Relaxed structures from a DFT study of interstitial Cr in Sc2O3 (Ia-3)

They can include metastable forms and reference structures, such as a clean host or a free molecule. Learned potentials proposed many of the starting structures, and made any amorphous part.

A periodic cell (CrO48Sc32, charge +4, atomic moments summing to 1.8 μB), relaxed in r2SCAN:
81
Lattice="0 0 -9.8336 0 9.8336 0 9.8336 0 0" pbc="T T T"
Sc 7.346 6.98 -9.832
O 6.315 3.634 -8.891
O 1.392 6.205 -8.867
O 8.384 8.471 -8.854
O 3.269 1.295 -8.834
Cr 1.214 1.239 -8.666
O 9.087 1.281 -8.578
O 1.258 9.154 -8.571
O 1.063 3.133 -8.527
O 3.65 4.009 -8.494
O 5.874 6.318 -8.539
O 3.971 8.432 -8.524
O 6.211 0.968 -8.446
O 8.574 5.803 -8.434
Sc 4.929 2.488 -7.692
Sc 9.801 7.317 -7.696
Sc 7.001 4.928 -7.366
Sc 2.154 4.928 -7.338
Sc 7.716 9.808 -7.348
Sc 2.971 9.709 -7.236
Sc 4.959 7.342 -7.006
Sc 9.667 2.591 -6.866
O 1.293 1.034 -6.643
O 3.627 5.833 -6.316
O 6.222 8.893 -6.31
O 3.998 1.35 -6.197
O 5.831 3.522 -6.208
O 8.482 4.059 -6.234
O 0.95 6.312 -6.203
O 8.919 8.456 -6.202
O 1.341 3.641 -5.86
O 8.433 1.31 -5.85
O 6.311 6.206 -5.847
O 3.593 8.491 -5.783
Sc 2.489 2.148 -4.929
Sc 7.33 2.833 -4.875
Sc 4.93 4.929 -4.91
Sc 9.828 4.958 -4.882
Sc 2.471 7.004 -4.909
Sc 7.376 7.713 -4.914
Sc 4.959 9.825 -4.884
Sc 9.796 9.82 -4.892
O 6.309 1.298 -3.973
O 3.515 3.627 -4.01
O 8.438 6.217 -3.957
O 1.407 8.563 -4.022
O 0.971 1.391 -3.626
O 8.897 3.53 -3.614
O 3.987 6.31 -3.63
O 5.879 8.436 -3.625
O 3.63 0.949 -3.532
O 6.207 3.991 -3.526
O 1.295 5.862 -3.517
O 8.562 8.925 -3.522
Sc 0.005 7.352 -2.858
Sc 4.932 2.465 -2.841
Sc 6.977 0.009 -2.493
Sc 7.713 4.928 -2.464
Sc 2.831 4.958 -2.501
Sc 2.142 9.795 -2.53
Sc 9.799 2.494 -2.133
Sc 4.926 7.383 -2.126
O 8.485 0.977 -1.457
O 4.086 3.615 -1.361
O 1.328 3.941 -1.372
O 6.219 5.887 -1.406
O 3.633 8.915 -1.386
O 5.812 1.405 -1.271
O 8.93 6.322 -1.276
O 0.963 8.414 -1.348
O 8.46 3.641 -0.926
O 3.526 6.227 -0.944
O 6.325 8.565 -0.916
O 1.274 1.25 -0.677
Sc 9.503 9.536 -0.286
Sc 2.677 2.964 -0.138
Sc 9.821 4.958 -0.056
Sc 7.327 2.14 -0.032
Sc 4.97 4.974 -0.011
Sc 2.491 7.721 -0.031
Sc 4.942 9.8 -0.011

A periodic cell (CrO48Sc32, charge +2, atomic moments summing to 1.8 μB), relaxed in r2SCAN:
81
Lattice="0 0 -9.8336 0 9.8336 0 9.8336 0 0" pbc="T T T"
O 3.299 1.263 -8.858
O 6.304 3.621 -8.9
O 1.393 6.183 -8.883
O 8.38 8.488 -8.861
Cr 1.178 1.176 -8.659
O 8.99 1.332 -8.559
O 0.977 3.303 -8.577
O 5.866 6.302 -8.55
O 3.633 3.983 -8.498
O 3.987 8.417 -8.532
O 1.28 8.984 -8.505
O 6.184 0.955 -8.447
O 8.56 5.814 -8.441
Sc 4.896 2.467 -7.719
Sc 9.819 7.348 -7.722
Sc 2.119 4.893 -7.373
Sc 7.003 4.917 -7.383
Sc 7.711 9.817 -7.369
Sc 2.926 9.696 -7.267
Sc 4.952 7.336 -7.016
Sc 9.696 2.573 -6.914
O 1.264 0.98 -6.538
O 8.485 4.043 -6.253
O 3.62 5.822 -6.332
O 6.215 8.889 -6.312
O 3.984 1.344 -6.207
O 5.824 3.508 -6.22
O 0.94 6.303 -6.218
O 8.906 8.449 -6.213
O 8.419 1.307 -5.852
O 1.343 3.631 -5.856
O 6.308 6.197 -5.857
O 3.586 8.483 -5.796
Sc 2.469 2.12 -4.944
Sc 7.336 2.821 -4.888
Sc 4.917 4.915 -4.925
Sc 9.822 4.948 -4.893
Sc 2.457 7 -4.923
Sc 7.378 7.718 -4.922
Sc 4.945 9.821 -4.894
Sc 9.819 9.826 -4.929
O 6.303 1.287 -3.972
O 3.51 3.62 -4.017
O 8.432 6.212 -3.969
O 1.401 8.559 -4.024
O 0.956 1.394 -3.656
O 8.889 3.526 -3.625
O 3.984 6.306 -3.642
O 5.872 8.432 -3.629
O 3.623 0.94 -3.535
O 6.199 3.982 -3.532
O 1.289 5.867 -3.538
O 8.555 8.916 -3.54
Sc 4.919 2.456 -2.837
Sc 9.832 7.364 -2.845
Sc 7.721 4.92 -2.462
Sc 2.82 4.952 -2.504
Sc 2.117 9.821 -2.491
Sc 6.996 9.831 -2.475
Sc 9.819 2.471 -2.128
Sc 4.919 7.378 -2.122
O 8.489 0.977 -1.458
O 4.042 3.586 -1.356
O 1.307 3.988 -1.422
O 6.212 5.872 -1.409
O 0.979 8.38 -1.351
O 3.626 8.905 -1.392
O 5.816 1.398 -1.278
O 8.917 6.3 -1.284
O 3.528 6.213 -0.952
O 1.332 1.279 -0.851
O 8.447 3.625 -0.937
O 6.3 8.554 -0.923
Sc 9.628 9.624 -0.211
Sc 2.569 2.926 -0.144
Sc 7.35 2.117 -0.018
Sc 4.95 4.945 -0.018
Sc 9.826 4.908 -0.022
Sc 7.365 6.994 -0.007
Sc 2.472 7.709 -0.023
Sc 4.91 9.815 -0.013

A periodic cell (CrO48Sc32, charge +2, atomic moments summing to 3.5 μB), relaxed in r2SCAN:
81
Lattice="0 0 -9.8336 0 9.8336 0 9.8336 0 0" pbc="T T T"
O 6.306 3.614 -8.904
O 1.389 6.192 -8.904
O 8.366 8.494 -8.881
O 3.323 1.269 -8.849
Cr 1.278 1.173 -8.651
O 9.056 1.311 -8.592
O 6.203 0.954 -8.454
O 0.919 3.535 -8.547
O 3.629 3.983 -8.479
O 8.534 5.825 -8.453
O 5.849 6.288 -8.549
O 4.002 8.418 -8.528
O 1.273 8.852 -8.468
Sc 4.902 2.462 -7.717
Sc 9.822 7.343 -7.717
Sc 2.101 4.924 -7.38
Sc 7.003 4.912 -7.385
Sc 7.726 9.827 -7.367
Sc 2.937 9.663 -7.253
Sc 4.959 7.325 -7.01
Sc 9.726 2.599 -6.946
O 1.292 0.991 -6.534
O 8.491 4.042 -6.26
O 3.627 5.832 -6.321
O 6.223 8.891 -6.317
O 3.996 1.33 -6.207
O 5.825 3.506 -6.22
O 0.938 6.306 -6.21
O 8.906 8.458 -6.214
O 8.435 1.32 -5.874
O 6.317 6.194 -5.858
O 1.352 3.629 -5.846
O 3.598 8.478 -5.784
Sc 9.819 0 -4.934
Sc 2.476 2.116 -4.945
Sc 7.345 2.82 -4.898
Sc 4.917 4.915 -4.926
Sc 9.824 4.938 -4.895
Sc 2.463 6.995 -4.919
Sc 7.382 7.719 -4.928
Sc 4.954 9.822 -4.892
O 6.308 1.288 -3.975
O 3.516 3.616 -4.015
O 8.435 6.209 -3.98
O 1.404 8.563 -4.025
O 0.958 1.393 -3.647
O 8.889 3.523 -3.626
O 3.982 6.3 -3.636
O 5.871 8.424 -3.63
O 3.627 0.936 -3.532
O 6.199 3.978 -3.534
O 1.289 5.865 -3.536
O 8.554 8.919 -3.544
Sc 9.827 7.358 -2.861
Sc 4.917 2.458 -2.832
Sc 2.82 4.942 -2.503
Sc 7.715 4.922 -2.468
Sc 2.118 9.822 -2.491
Sc 6.982 9.825 -2.489
Sc 9.813 2.471 -2.122
Sc 4.909 7.371 -2.119
O 8.492 0.939 -1.45
O 1.292 3.984 -1.434
O 6.198 5.859 -1.409
O 0.958 8.395 -1.352
O 3.62 8.904 -1.389
O 5.826 1.398 -1.281
O 4.018 3.566 -1.341
O 8.887 6.333 -1.301
O 8.439 3.622 -0.95
O 3.522 6.203 -0.951
O 6.295 8.551 -0.929
O 1.314 1.274 -0.819
Sc 9.583 9.576 -0.233
Sc 2.525 2.978 -0.104
Sc 7.354 2.117 -0.026
Sc 4.941 4.934 -0.018
Sc 9.816 4.932 -0.015
Sc 7.342 6.979 -0.008
Sc 2.462 7.708 -0.006
Sc 4.912 9.814 -0.017

A periodic cell (CrO48Sc32), relaxed in r2SCAN:
81
Lattice="0 0 -9.8336 0 9.8336 0 9.8336 0 0" pbc="T T T"
Sc 4.93 4.935 -9.832
Sc 9.832 4.928 -9.815
Sc 9.814 9.83 -9.82
O 3.52 1.299 -8.902
O 6.293 3.618 -8.921
O 1.422 6.196 -8.889
O 8.428 8.53 -8.826
O 8.89 1.42 -8.554
O 3.948 8.449 -8.565
O 6.184 0.967 -8.45
O 0.943 3.523 -8.536
O 5.922 6.321 -8.53
O 1.297 8.919 -8.456
O 3.631 3.993 -8.449
O 8.531 5.921 -8.426
Sc 4.9 2.466 -7.733
Sc 0.079 7.364 -7.701
Sc 2.799 0.017 -7.386
Sc 7.701 0.078 -7.384
Sc 7.048 4.836 -7.366
Sc 2.116 4.898 -7.363
Cr 7.374 7.374 -7.374
Sc 0.016 2.449 -7.015
Sc 4.837 7.383 -7.049
O 1.283 0.922 -6.302
O 8.565 3.948 -6.299
O 3.619 5.828 -6.294
O 6.219 8.827 -6.322
O 3.972 1.392 -6.213
O 5.86 3.494 -6.195
O 0.967 6.298 -6.183
O 8.827 8.427 -6.219
O 6.321 6.219 -5.922
O 3.495 8.553 -5.861
O 8.457 1.295 -5.828
O 1.396 3.616 -5.847
Sc 2.458 2.096 -4.911
Sc 7.387 2.798 -4.899
Sc 4.936 4.919 -4.931
Sc 9.833 4.915 -4.915
Sc 2.467 7.014 -4.9
Sc 4.917 9.82 -4.934
Sc 9.821 9.812 -4.917
Sc 7.385 7.7 -4.837
O 6.303 1.284 -3.993
O 3.535 3.625 -3.985
O 1.394 8.535 -3.972
O 8.45 6.183 -3.949
O 0.93 1.382 -3.624
O 8.902 3.518 -3.616
O 3.994 6.301 -3.631
O 5.829 8.457 -3.619
O 3.626 0.931 -3.533
O 6.213 3.972 -3.523
O 1.3 5.847 -3.52
O 8.553 8.889 -3.493
Sc 4.914 2.458 -2.819
Sc 0.016 7.362 -2.8
Sc 2.096 0.003 -2.46
Sc 7.015 0.017 -2.467
Sc 2.818 4.912 -2.457
Sc 7.735 4.898 -2.448
Sc 0.003 2.457 -2.096
Sc 4.9 7.387 -2.117
O 8.537 0.943 -1.393
O 1.291 3.985 -1.381
O 6.196 5.86 -1.422
O 3.616 8.902 -1.397
O 5.847 1.396 -1.298
O 3.986 3.534 -1.29
O 8.921 6.293 -1.296
O 0.922 8.447 -1.285
O 6.3 8.564 -0.966
O 1.382 1.289 -0.93
O 8.447 3.631 -0.923
O 3.523 6.213 -0.944
Sc 7.366 7.048 -0.077
Sc 4.916 -0.001 -0.001
Sc 7.364 2.116 -0.017
Sc 2.455 2.817 -0.004
Sc 2.449 7.734 -0.017

A periodic cell (CrO48Sc32, charge +6), relaxed in r2SCAN:
81
Lattice="0 0 -9.8336 0 9.8336 0 9.8336 0 0" pbc="T T T"
Sc 7.338 6.976 -9.822
O 6.299 3.644 -8.882
O 1.387 6.217 -8.858
O 3.094 1.297 -8.78
O 8.412 8.478 -8.838
Cr 1.187 1.194 -8.649
O 9.207 1.245 -8.609
O 1.232 9.209 -8.592
O 6.218 0.979 -8.453
O 1.067 3.071 -8.54
O 3.63 3.967 -8.499
O 5.854 6.331 -8.54
O 3.936 8.467 -8.52
O 8.565 5.793 -8.438
Sc 4.944 2.504 -7.665
Sc 9.774 7.271 -7.666
Sc 6.99 4.94 -7.365
Sc 2.175 4.947 -7.335
Sc 7.695 9.784 -7.332
Sc 2.977 9.673 -7.182
Sc 4.962 7.335 -6.998
Sc 9.67 2.66 -6.864
O 1.305 1.067 -6.766
O 3.635 5.833 -6.317
O 6.222 8.895 -6.31
O 3.967 1.342 -6.207
O 5.834 3.522 -6.203
O 8.477 4.085 -6.231
O 0.959 6.3 -6.194
O 8.918 8.457 -6.183
O 8.473 1.319 -5.904
O 1.341 3.63 -5.877
O 6.311 6.214 -5.846
O 3.609 8.478 -5.756
Sc 2.505 2.175 -4.894
Sc 7.337 2.839 -4.877
Sc 4.939 4.938 -4.902
Sc 9.83 4.965 -4.868
Sc 2.475 6.992 -4.899
Sc 7.374 7.704 -4.903
Sc 4.97 9.829 -4.875
Sc 9.762 9.812 -4.846
O 6.332 1.298 -3.986
O 3.523 3.636 -4.007
O 8.445 6.219 -3.953
O 1.402 8.564 -4.043
O 0.98 1.389 -3.623
O 8.897 3.529 -3.617
O 3.993 6.309 -3.624
O 5.886 8.446 -3.619
O 3.646 0.961 -3.538
O 6.216 3.994 -3.53
O 1.3 5.853 -3.508
O 8.568 8.927 -3.483
Sc 0.017 7.337 -2.864
Sc 4.945 2.475 -2.849
Sc 2.172 9.777 -2.57
Sc 6.976 0.017 -2.499
Sc 7.707 4.936 -2.463
Sc 2.838 4.961 -2.503
Sc 9.785 2.508 -2.145
Sc 4.935 7.376 -2.134
O 8.483 0.997 -1.426
O 4.086 3.609 -1.363
O 1.32 3.932 -1.366
O 6.219 5.887 -1.394
O 1 8.412 -1.361
O 3.652 8.918 -1.385
O 5.796 1.402 -1.274
O 8.928 6.357 -1.27
O 8.457 3.654 -0.922
O 3.528 6.222 -0.945
O 6.354 8.568 -0.91
O 1.251 1.228 -0.629
Sc 9.478 9.474 -0.36
Sc 2.664 2.971 -0.168
Sc 7.272 2.172 -0.064
Sc 9.813 4.992 -0.079
Sc 2.506 7.694 -0.054
Sc 4.965 4.971 -0.011
Sc 4.985 9.764 -0.026

A periodic cell (CrO48Sc32, charge +1, atomic moments summing to 0.8 μB), relaxed in r2SCAN:
81
Lattice="0 0 -9.8336 0 9.8336 0 9.8336 0 0" pbc="T T T"
Sc 9.814 0.012 -9.829
Sc 0.014 4.92 -9.814
O 3.519 1.299 -8.904
O 6.283 3.625 -8.929
O 1.427 6.201 -8.887
O 8.376 8.537 -8.802
O 3.955 8.443 -8.56
O 8.889 1.425 -8.548
O 0.945 3.526 -8.533
O 3.633 4 -8.451
O 5.946 6.373 -8.537
O 1.29 8.926 -8.466
O 6.189 0.961 -8.444
O 8.537 5.944 -8.374
Sc 4.891 2.464 -7.736
Sc 0.118 7.388 -7.71
Sc 2.8 0.02 -7.387
Sc 7.711 0.118 -7.36
Sc 7.038 4.797 -7.39
Sc 2.115 4.895 -7.362
Cr 7.375 7.374 -7.374
Sc 0.025 2.452 -7.012
Sc 4.798 7.358 -7.038
O 6.212 8.804 -6.375
O 1.283 0.914 -6.298
O 8.559 3.954 -6.305
O 3.625 5.82 -6.284
O 3.97 1.389 -6.216
O 5.861 3.49 -6.2
O 0.96 6.305 -6.189
O 8.804 8.376 -6.212
O 6.374 6.212 -5.946
O 3.49 8.548 -5.862
O 8.467 1.289 -5.821
O 1.397 3.616 -5.845
Sc 2.456 2.095 -4.91
Sc 7.387 2.799 -4.896
Sc 0.006 4.907 -4.908
Sc 4.936 4.902 -4.921
Sc 2.463 7.011 -4.892
Sc 4.902 9.829 -4.936
Sc 9.83 9.813 -4.9
Sc 7.36 7.71 -4.799
O 6.3 1.282 -4
O 3.541 3.625 -3.99
O 8.443 6.189 -3.955
O 1.391 8.531 -3.97
O 0.925 1.376 -3.625
O 8.903 3.517 -3.617
O 4.001 6.298 -3.632
O 5.822 8.466 -3.626
O 3.625 0.926 -3.539
O 6.217 3.971 -3.526
O 1.299 5.845 -3.519
O 8.548 8.886 -3.49
Sc 4.913 2.455 -2.821
Sc 0.019 7.361 -2.8
Sc 2.094 0.005 -2.457
Sc 7.013 0.025 -2.464
Sc 2.819 4.91 -2.46
Sc 7.738 4.89 -2.451
Sc 0.004 2.46 -2.095
Sc 4.897 7.387 -2.116
O 8.533 0.944 -1.39
O 1.29 3.989 -1.376
O 6.201 5.862 -1.425
O 3.617 8.904 -1.397
O 5.845 1.397 -1.298
O 3.991 3.54 -1.291
O 8.928 6.283 -1.289
O 0.915 8.449 -1.283
O 6.307 8.559 -0.961
O 1.376 1.29 -0.925
O 8.45 3.632 -0.915
O 3.526 6.216 -0.946
Sc 7.391 7.038 -0.116
Sc 4.909 0.006 -0.007
Sc 7.363 2.115 -0.019
Sc 2.458 2.82 -0.005
Sc 4.921 4.935 -0.013
Sc 2.453 7.737 -0.025

A periodic cell (CrO48Sc32, charge +3, atomic moments summing to 2.7 μB), relaxed in r2SCAN:
81
Lattice="0 0 -9.8336 0 9.8336 0 9.8336 0 0" pbc="T T T"
O 6.317 3.629 -8.894
O 1.398 6.202 -8.877
O 8.394 8.486 -8.876
O 3.269 1.289 -8.831
Cr 1.22 1.222 -8.62
O 9.079 1.292 -8.567
O 1.013 3.26 -8.546
O 3.645 4.002 -8.487
O 5.868 6.31 -8.541
O 3.987 8.429 -8.525
O 1.272 9.076 -8.547
O 6.206 0.962 -8.442
O 8.568 5.82 -8.434
Sc 4.914 2.486 -7.704
Sc 9.818 7.337 -7.713
Sc 2.138 4.915 -7.351
Sc 7.005 4.927 -7.372
Sc 7.728 9.814 -7.355
Sc 2.96 9.7 -7.243
Sc 4.96 7.341 -7.007
Sc 9.703 2.597 -6.877
O 1.291 1.008 -6.572
O 3.626 5.831 -6.319
O 6.228 8.896 -6.309
O 4.001 1.35 -6.196
O 5.83 3.52 -6.214
O 8.488 4.059 -6.242
O 0.945 6.317 -6.21
O 8.917 8.453 -6.21
O 8.431 1.315 -5.854
O 1.352 3.645 -5.838
O 6.314 6.207 -5.848
O 3.597 8.486 -5.781
Sc 2.488 2.135 -4.927
Sc 7.34 2.833 -4.881
Sc 4.925 4.925 -4.913
Sc 9.829 4.955 -4.883
Sc 2.468 7.004 -4.912
Sc 7.38 7.723 -4.915
Sc 4.957 9.828 -4.884
Sc 9.807 9.826 -4.906
O 6.31 1.299 -3.972
O 3.519 3.625 -4.011
O 8.436 6.217 -3.963
O 1.406 8.567 -4.019
O 0.963 1.397 -3.635
O 8.899 3.529 -3.612
O 3.991 6.313 -3.633
O 5.877 8.437 -3.621
O 3.629 0.945 -3.524
O 6.207 3.988 -3.526
O 1.298 5.866 -3.528
O 8.562 8.923 -3.527
Sc 0.008 7.352 -2.856
Sc 4.925 2.467 -2.835
Sc 6.984 0.008 -2.486
Sc 7.721 4.922 -2.462
Sc 2.834 4.958 -2.499
Sc 2.128 9.815 -2.503
Sc 9.816 2.483 -2.112
Sc 4.924 7.38 -2.117
O 8.487 0.964 -1.445
O 4.06 3.597 -1.353
O 1.316 3.984 -1.408
O 6.218 5.876 -1.404
O 0.964 8.393 -1.353
O 3.63 8.917 -1.384
O 5.82 1.407 -1.272
O 8.922 6.311 -1.279
O 8.455 3.63 -0.923
O 3.53 6.227 -0.942
O 6.312 8.561 -0.918
O 1.293 1.272 -0.759
Sc 9.57 9.568 -0.271
Sc 2.6 2.961 -0.136
Sc 7.338 2.127 -0.022
Sc 9.825 4.937 -0.035
Sc 4.955 4.956 -0.012
Sc 7.351 6.984 0
Sc 2.485 7.727 -0.024
Sc 4.933 9.809 -0.013

A periodic cell (CrO48Sc32, charge +6), relaxed in r2SCAN:
81
Lattice="0 0 -9.8336 0 9.8336 0 9.8336 0 0" pbc="T T T"
O 3.572 1.261 -8.873
O 1.435 6.2 -8.915
O 8.481 8.624 -8.945
O 6.761 3.603 -8.728
O 1.08 3.496 -8.593
O 5.915 6.315 -8.571
O 4.005 8.408 -8.552
O 8.75 1.789 -8.55
O 3.756 4.004 -8.458
O 1.318 8.93 -8.486
O 8.618 5.947 -8.438
O 6.363 1.226 -8.176
Sc 0.104 7.402 -7.735
Sc 4.7 2.427 -7.642
Cr 7.53 2.563 -7.505
Sc 2.185 4.963 -7.414
Sc 7.11 5.255 -7.365
Sc 7.673 9.57 -7.366
Sc 2.834 9.762 -7.376
Sc 0.387 2.421 -7.086
Sc 4.876 7.345 -7.027
O 8.575 3.787 -6.743
O 1.304 0.858 -6.292
O 6.196 3.242 -6.331
O 3.676 5.805 -6.294
O 6.191 8.819 -6.326
O 3.955 1.38 -6.163
O 8.227 1.401 -6.159
O 0.992 6.307 -6.229
O 8.903 8.437 -6.204
O 1.452 3.626 -5.892
O 3.549 8.52 -5.863
O 6.316 6.169 -5.802
Sc 2.483 2.086 -4.853
Sc 0.133 4.955 -4.887
Sc 2.502 7.014 -4.926
Sc 7.402 7.697 -4.873
Sc 0.081 9.733 -4.874
Sc 4.916 9.778 -4.888
Sc 4.904 4.945 -4.847
Sc 7.395 2.699 -4.665
O 3.547 3.609 -3.983
O 8.511 6.184 -4.042
O 1.42 8.522 -3.993
O 6.35 1.219 -3.925
O 0.943 1.349 -3.651
O 8.973 3.516 -3.728
O 4.019 6.281 -3.635
O 5.889 8.412 -3.628
O 3.651 0.917 -3.523
O 6.225 3.93 -3.542
O 1.332 5.834 -3.547
O 8.576 8.867 -3.52
Sc 4.893 2.431 -2.808
Sc 0.043 7.35 -2.814
Sc 2.838 4.905 -2.464
Sc 7.759 4.967 -2.518
Sc 7.054 9.741 -2.454
Sc 2.148 9.812 -2.474
Sc 0.1 2.467 -2.159
Sc 4.949 7.361 -2.128
O 8.597 0.947 -1.431
O 1.336 3.97 -1.409
O 6.254 5.854 -1.419
O 3.659 8.88 -1.392
O 5.824 1.348 -1.276
O 4.061 3.541 -1.294
O 8.938 6.298 -1.313
O 0.97 8.434 -1.305
O 8.465 3.651 -1.056
O 1.446 1.285 -0.964
O 3.57 6.193 -0.947
O 6.316 8.54 -0.914
Sc 7.393 2.14 -0.369
Sc 2.538 2.79 -0.075
Sc 4.912 4.995 -0.067
Sc 7.438 7.049 -0.072
Sc 0.091 9.778 -0.108
Sc 4.866 9.766 -0.056
Sc 0.067 4.933 -0.041
Sc 2.485 7.7 -0.017

A periodic cell (CrO48Sc32, charge +6), relaxed in r2SCAN:
81
Lattice="0 0 -9.8336 0 9.8336 0 9.8336 0 0" pbc="T T T"
O 3.588 1.225 -8.85
O 1.397 6.188 -8.883
O 6.397 3.421 -8.807
O 8.886 1.63 -8.657
O 1.065 3.523 -8.585
O 8.175 8.693 -8.602
O 5.88 6.201 -8.535
O 3.962 8.351 -8.532
O 3.66 3.973 -8.447
O 8.567 5.905 -8.403
O 1.23 8.877 -8.436
O 6.392 0.684 -8.086
Sc 0.089 7.305 -7.694
Sc 4.668 2.472 -7.643
Sc 7.441 2.345 -7.439
Sc 2.144 4.925 -7.393
Sc 7.065 5.069 -7.325
Sc 2.823 9.721 -7.35
Cr 7.557 9.415 -7.199
Sc 0.36 2.417 -7.129
Sc 4.808 7.199 -7.055
O 8.609 3.662 -6.413
O 6.281 8.712 -6.393
O 1.285 0.834 -6.276
O 3.642 5.744 -6.271
O 3.955 1.316 -6.157
O 5.998 3.359 -6.194
O 0.95 6.292 -6.193
O 8.768 8.371 -6.231
O 8.145 0.889 -6.135
O 1.495 3.587 -5.888
O 6.292 6.15 -5.823
O 3.607 8.458 -5.846
Sc 2.472 2.049 -4.858
Sc 0.094 4.836 -4.904
Sc 4.911 4.828 -4.863
Sc 2.502 6.955 -4.877
Sc 0.077 9.714 -4.86
Sc 7.391 7.567 -4.777
Sc 4.858 9.782 -4.816
Sc 7.365 2.758 -4.659
O 8.504 6.113 -3.998
O 1.42 8.483 -3.978
O 6.343 1.197 -3.942
O 3.555 3.543 -3.948
O 0.929 1.301 -3.637
O 8.954 3.476 -3.649
O 4.023 6.225 -3.615
O 5.875 8.364 -3.635
O 3.639 0.86 -3.494
O 6.232 3.898 -3.462
O 1.321 5.784 -3.532
O 8.575 8.798 -3.54
Sc 4.897 2.374 -2.761
Sc 0.05 7.31 -2.779
Sc 7.775 4.92 -2.457
Sc 7.058 9.712 -2.456
Sc 2.837 4.864 -2.448
Sc 2.117 9.764 -2.43
Sc 0.093 2.443 -2.143
Sc 4.919 7.296 -2.101
O 8.601 0.892 -1.468
O 1.33 3.936 -1.386
O 6.242 5.803 -1.374
O 3.653 8.836 -1.373
O 5.851 1.276 -1.254
O 4.031 3.467 -1.274
O 8.908 6.298 -1.263
O 0.915 8.44 -1.26
O 8.492 3.631 -1.017
O 1.429 1.244 -0.919
O 3.555 6.144 -0.918
O 6.353 8.482 -0.896
Sc 7.438 2.127 -0.342
Sc 0.057 0.06 -0.009
Sc 2.516 2.765 -0.05
Sc 0.053 4.897 -0.022
Sc 4.931 4.86 -0.029
Sc 7.349 6.941 -0.037
Sc 2.45 7.67 -0.012
Sc 4.895 9.711 -0.013

A periodic cell (CrO48Sc32, charge +5, atomic moments summing to 0.9 μB), relaxed in r2SCAN:
81
Lattice="0 0 -9.8336 0 9.8336 0 9.8336 0 0" pbc="T T T"
Sc 0.024 0.022 -9.794
Sc 4.886 0.059 -9.783
Sc 7.393 2.122 -9.771
Sc 2.446 2.796 -9.822
Sc 0.035 4.887 -9.753
Sc 4.826 4.862 -9.785
Sc 2.479 7.726 -9.766
Sc 7.395 7.112 -9.544
O 3.537 1.284 -8.892
O 6.277 3.628 -8.93
O 1.405 6.208 -8.875
O 8.446 8.588 -8.794
O 5.813 6.29 -8.616
O 8.9 1.397 -8.52
O 0.926 3.534 -8.536
O 4.01 8.459 -8.545
O 6.212 0.943 -8.418
O 3.62 3.976 -8.447
O 8.561 5.882 -8.408
O 1.301 8.896 -8.42
Sc 4.911 2.451 -7.71
Sc 0.057 7.388 -7.685
Sc 7.024 4.846 -7.406
Sc 2.105 4.902 -7.36
Sc 2.809 9.831 -7.37
Sc 7.725 0.057 -7.332
Sc 4.858 7.342 -7.052
Sc 0.004 2.452 -7.018
O 1.294 0.924 -6.286
O 8.533 3.959 -6.314
O 3.614 5.835 -6.312
O 6.188 8.852 -6.331
O 3.988 1.368 -6.195
O 5.848 3.507 -6.211
O 0.903 6.276 -6.188
O 8.937 8.448 -6.127
O 6.302 6.147 -5.946
O 3.513 8.525 -5.859
O 8.469 1.272 -5.805
O 1.376 3.62 -5.836
Sc 7.357 7.625 -5.201
Sc 4.883 0.012 -4.981
Sc 7.353 2.776 -4.963
Sc 2.437 7.011 -4.97
Sc 0.087 0.038 -4.947
Sc 2.466 2.106 -4.909
Sc 0.022 4.846 -4.948
Sc 4.892 4.882 -4.938
O 6.292 1.233 -4.015
O 3.525 3.61 -3.976
O 1.382 8.535 -3.938
O 8.208 6.248 -3.774
O 3.912 6.317 -3.662
O 0.947 1.395 -3.61
O 8.883 3.491 -3.64
O 6.073 8.171 -3.593
O 3.637 0.886 -3.542
O 6.18 3.9 -3.51
O 1.264 5.787 -3.541
O 8.472 8.638 -3.114
Sc 4.861 2.427 -2.809
Sc 0.276 7.322 -2.719
Sc 7.705 4.632 -2.465
Sc 2.799 4.864 -2.469
Cr 7.368 7.359 -2.459
Sc 2.114 0.043 -2.435
Sc 7.049 0.26 -2.431
Sc 4.636 7.423 -2.177
Sc 0.059 2.47 -2.089
O 6.27 6.091 -1.804
O 8.571 0.998 -1.388
O 1.281 4.016 -1.359
O 3.646 8.954 -1.359
O 5.866 1.406 -1.259
O 3.965 3.508 -1.29
O 8.669 6.551 -1.321
O 1.002 8.422 -1.236
O 6.53 8.479 -1.136
O 3.535 6.202 -0.963
O 1.392 1.291 -0.921
O 8.459 3.661 -0.882
